Relaxed structures: Ge3Si3N8

In Ge3Si3N8, one Si atom in 6 (6-fold site) was replaced by Al, Ga or Sb. All runs used one cell of 28 atoms, in which the atoms and the lattice relaxed.

Al substituting for Si (6-fold site) in Ge3Si3N8 (R-3m), 1 in 6, spin-polarized, relaxed in PBEsol (VASP):
{"group": "R-3m", "cell": {"a": 5.676, "c": 27.771}, "sites": [["Al", "3a", 0, 0, 0], ["Ge", "18h", 0.0002, 0.5001, 0.7494], ["N", "6c", 0, 0, 0.1229], ["N", "6c", 0, 0, 0.3765], ["N", "18h", 0.0077, 0.5039, 0.6241], ["N", "18h", 0.0181, 0.509, 0.1264], ["Si", "3b", 0, 0, 0.5], ["Si", "6c", 0, 0, 0.187], ["Si", "6c", 0, 0, 0.3112]]}

Ga substituting for Si (6-fold site) in Ge3Si3N8 (R-3m), 1 in 6, spin-polarized, relaxed in PBEsol (VASP):
{"group": "R-3m", "cell": {"a": 5.699, "c": 27.776}, "sites": [["Ga", "3a", 0, 0, 0], ["Ge", "18h", 0.0004, 0.5002, 0.2499], ["N", "6c", 0, 0, 0.1229], ["N", "6c", 0, 0, 0.3766], ["N", "18h", 0.0033, 0.5016, 0.6229], ["N", "18h", 0.0183, 0.5091, 0.1266], ["Si", "3b", 0, 0, 0.5], ["Si", "6c", 0, 0, 0.1869], ["Si", "6c", 0, 0, 0.3116]]}

Sb substituting for Si (6-fold site) in Ge3Si3N8 (R-3m), 1 in 6, relaxed in PBEsol (VASP):
{"group": "R-3m", "cell": {"a": 5.733, "c": 28.215}, "sites": [["Ge", "18h", 0.0039, 0.502, 0.2476], ["N", "6c", 0, 0, 0.1232], ["N", "6c", 0, 0, 0.3769], ["N", "18h", 0.0007, 0.5003, 0.378], ["N", "18h", 0.0175, 0.5087, 0.1271], ["Sb", "3a", 0, 0, 0], ["Si", "3b", 0, 0, 0.5], ["Si", "6c", 0, 0, 0.1867], ["Si", "6c", 0, 0, 0.3125]]}
